Relaxed structures: BaAu11Zn

The amount of In in BaAu11Zn was varied, by putting it in place of one Au atom (next to 8 Au and 2 Zn) in cells of 26 and 13 atoms. In each cell the atoms and the lattice relaxed.

BaAu11Zn (C2/m), relaxed in PBEsol (our DFT code):
{"group": "C2/m", "cell": {"a": 5.5, "b": 13.197, "c": 7.117, "beta": 109.22}, "sites": [["Au", "2c", 0, 0, 0.5], ["Au", "4e", 0.25, 0.25, 0], ["Au", "8j", 0.0923, 0.3908, 0.2307], ["Au", "8j", 0.1527, 0.1769, 0.3521], ["Ba", "2a", 0, 0, 0], ["Zn", "2d", 0, 0.5, 0.5]]}

BaAu11Zn (C2/m), relaxed in HSE06 (our DFT code):
{"group": "C2/m", "cell": {"a": 5.552, "b": 13.3, "c": 7.275, "beta": 109.18}, "sites": [["Au", "2c", 0, 0, 0.5], ["Au", "4e", 0.25, 0.25, 0], ["Au", "8j", 0.0948, 0.3901, 0.233], ["Au", "8j", 0.1537, 0.1771, 0.3509], ["Ba", "2a", 0, 0, 0], ["Zn", "2d", 0, 0.5, 0.5]]}

BaAu11Zn (C2/m), relaxed in BLYP (SIESTA):
{"group": "C2/m", "cell": {"a": 5.662, "b": 13.743, "c": 7.401, "beta": 108.3}, "sites": [["Au", "2c", 0, 0, 0.5], ["Au", "4e", 0.25, 0.25, 0], ["Au", "8j", 0.0893, 0.3913, 0.2321], ["Au", "8j", 0.1471, 0.1775, 0.3518], ["Ba", "2a", 0, 0, 0], ["Zn", "2d", 0, 0.5, 0.5]]}

In substituting for Au (next to 8 Au and 2 Zn) in BaAu11Zn (C2/m), 4.55% In, relaxed in r2SCAN (our DFT code):
26
Lattice="2.7992 -6.4851 0.0309 3.2873 0.0156 7.2179 -7.7948 0.0637 6.9822" pbc="T T T"
Au 1.402 -3.201 0.157
Au 2.876 -4.23 2.525
Au -0.151 -2.344 2.509
In -1.127 0.02 3.55
Au 0.696 -4.102 4.622
Au -2.331 -2.215 4.606
Au -2.126 -5.004 5.231
Au -5.014 -1.382 5.41
Au 0.647 -1.36 5.449
Au 3.433 -5.076 5.712
Au -0.856 -3.244 6.974
Ba -7.717 0.057 6.956
Au -3.625 -3.191 7.057
Ba 0.468 -6.438 7.157
Au 1.916 -3.215 7.174
Au 0.4 -1.354 8.637
Au -2.235 -5 8.703
Au 3.186 -5.07 8.9
Au -5.123 -1.378 8.882
Au 0.481 -4.036 9.628
Au -2.269 -2.291 9.561
Zn -0.727 -0.151 10.612
Zn -3.235 -6.215 10.719
Au -3.381 0.06 10.65
Au -4.443 -2.33 11.704
Au -1.694 -4.075 11.771

In substituting for Au (next to 8 Au and 2 Zn) in BaAu11Zn (C2/m), 4.55% In, relaxed in PBEsol (our DFT code):
26
Lattice="2.7355 -6.4707 0.0264 3.1924 0.0106 6.9658 -7.806 -0.0136 6.846" pbc="T T T"
Au 2.741 -4.2 2.426
Au -0.011 -2.304 2.417
In -1.153 -0.001 3.453
Au 0.44 -4.169 4.515
Au -2.312 -2.272 4.506
Au -2.27 -5.045 5.257
Au -5.009 -1.429 5.254
Au 0.499 -1.408 5.337
Au 3.24 -5.07 5.396
Au -0.941 -3.257 6.913
Au -6.437 -3.229 6.866
Au -3.689 -3.243 6.889
Au 1.811 -3.231 6.949
Ba 0.38 -6.464 6.981
Au -2.369 -5.056 8.525
Au -5.108 -1.441 8.521
Au 0.381 -1.391 8.502
Au 3.122 -5.053 8.561
Au -2.299 -2.316 9.326
Au 0.414 -4.118 9.381
Zn -0.814 -0.007 10.317
Zn -3.371 -6.468 10.427
Au -3.46 -0.002 10.359
Au -1.886 -4.159 11.418
Au -4.599 -2.357 11.363
Ba -4.565 -0.011 13.763

In substituting for Au (next to 8 Au and 2 Zn) in BaAu11Zn (C2/m), 4.55% In, relaxed in HSE06 (our DFT code):
26
Lattice="2.7709 -6.5097 0.0121 3.1881 0.0076 7.1102 -7.9323 -0.0088 7.0478" pbc="T T T"
Au 2.8 -4.254 2.459
Au -0.006 -2.306 2.463
In -1.186 0 3.54
Au 0.405 -4.204 4.628
Au -2.401 -2.256 4.632
Au -2.343 -5.046 5.36
Au -5.118 -1.446 5.386
Au 0.461 -1.429 5.442
Au 3.238 -5.103 5.503
Ba -7.874 -0.021 7
Ba 0.341 -6.498 7.139
Au -3.767 -3.26 7.069
Au -0.991 -3.276 7.073
Au 1.793 -3.251 7.101
Au -6.543 -3.244 7.066
Au 0.349 -1.4 8.698
Au -2.415 -5.073 8.753
Au 3.126 -5.074 8.759
Au -5.19 -1.473 8.779
Au -2.338 -2.317 9.548
Au 0.402 -4.142 9.587
Au -3.558 -0.001 10.619
Zn -0.879 -0.01 10.568
Zn -3.466 -6.501 10.681
Au -2.007 -4.195 11.701
Au -4.748 -2.369 11.662

In substituting for Au (next to 8 Au and 2 Zn) in BaAu11Zn (C2/m), 4.55% In, relaxed in BLYP (SIESTA):
26
Lattice="2.8648 -6.7458 0.0355 3.3754 0.016 7.2437 -8.075 0.0195 7.0397" pbc="T T T"
Au 1.436 -3.362 0.105
Au 2.941 -4.413 2.537
Au -0.103 -2.416 2.506
In -1.175 0.009 3.571
Au -2.426 -2.315 4.64
Au 0.618 -4.312 4.671
Au -2.277 -5.234 5.358
Au -5.192 -1.451 5.45
Au 0.623 -1.438 5.492
Au 3.476 -5.298 5.679
Ba -8.003 0.005 7.01
Au -3.78 -3.354 7.108
Au -0.921 -3.366 7.072
Ba 0.443 -6.714 7.207
Au 1.945 -3.356 7.21
Au 0.414 -1.414 8.742
Au -2.368 -5.257 8.767
Au 3.267 -5.274 8.928
Au -5.283 -1.475 8.858
Au -2.353 -2.405 9.625
Au 0.446 -4.24 9.694
Zn -0.828 -0.082 10.654
Au -3.525 0.027 10.713
Zn -3.357 -6.611 10.807
Au -1.832 -4.287 11.835
Au -4.63 -2.453 11.767

In substituting for Au (next to 8 Au and 2 Zn) in BaAu11Zn (C2/m), 9.09% In, relaxed in r2SCAN (our DFT code):
13
Lattice="5.576 -0.0013 -0.0841 -2.5168 0.0007 7.3748 -2.7865 -6.3086 0.0418" pbc="T T T"
Au -1.393 -3.154 0.021
Au 1.395 -3.155 -0.021
Ba 0 0 0
Au 0.001 -4.898 1.73
Au 2.786 -1.412 1.688
Au 0.124 -2.179 2.546
Au -2.66 -4.13 2.588
Zn 1.53 0 3.645
In -1.258 0 3.687
Au 2.933 -2.18 4.745
Au 0.149 -4.13 4.787
Au -2.514 -4.897 5.644
Au 0.272 -1.411 5.603

In substituting for Au (next to 8 Au and 2 Zn) in BaAu11Zn (C2/m), 9.09% In, relaxed in PBEsol (our DFT code):
13
Lattice="5.5204 -0.003 -0.0597 -2.4631 0.002 7.1357 -2.7567 -6.3457 0.0292" pbc="T T T"
Au -1.378 -3.173 0.015
Au 1.382 -3.174 -0.015
Ba 0 0 0
Au 2.744 -1.408 1.633
Au -0.011 -4.941 1.661
Au 2.86 -4.128 2.44
Au 0.091 -2.221 2.469
Zn 1.529 -0.001 3.538
In -1.232 0.001 3.568
Au 0.21 -4.125 4.636
Au -2.559 -2.219 4.665
Au 0.311 -1.406 5.444
Au -2.444 -4.938 5.472

In substituting for Au (next to 8 Au and 2 Zn) in BaAu11Zn (C2/m), 9.09% In, relaxed in HSE06 (our DFT code):
13
Lattice="5.5812 0.0003 -0.0909 -2.5294 -0.0002 7.3009 -2.7909 -6.3958 0.0454" pbc="T T T"
Au -1.395 -3.198 0.023
Au 1.395 -3.198 -0.023
Ba 0 0 0
Au -0.005 -4.967 1.709
Au 2.787 -1.428 1.664
Au 0.104 -2.225 2.516
Au -2.687 -4.171 2.561
Zn 1.526 0 3.605
In -1.265 0 3.65
Au 0.157 -4.17 4.74
Au 2.948 -2.225 4.694
Au 0.265 -1.428 5.546
Au -2.526 -4.968 5.592

In substituting for Au (next to 8 Au and 2 Zn) in BaAu11Zn (C2/m), 9.09% In, relaxed in BLYP (SIESTA) (doubtful: it relaxed to a cell whose proportions differ from the given one's by over 8%):
13
Lattice="5.7935 -0.0025 0.1205 -2.3469 0.0001 7.2084 -2.8939 -6.6713 -0.0594" pbc="T T T"
Au -1.447 -3.336 -0.03
Au 1.45 -3.337 0.031
Ba 0 0 0
Au -0.084 -5.229 1.666
Au 2.809 -1.444 1.725
Au -0.021 -2.388 2.513
Au 2.881 -4.285 2.574
In -1.173 0 3.604
Zn 1.723 -0.001 3.664
Au -2.328 -2.389 4.695
Au 0.573 -4.285 4.757
Au -2.256 -5.23 5.544
Au 0.637 -1.444 5.603
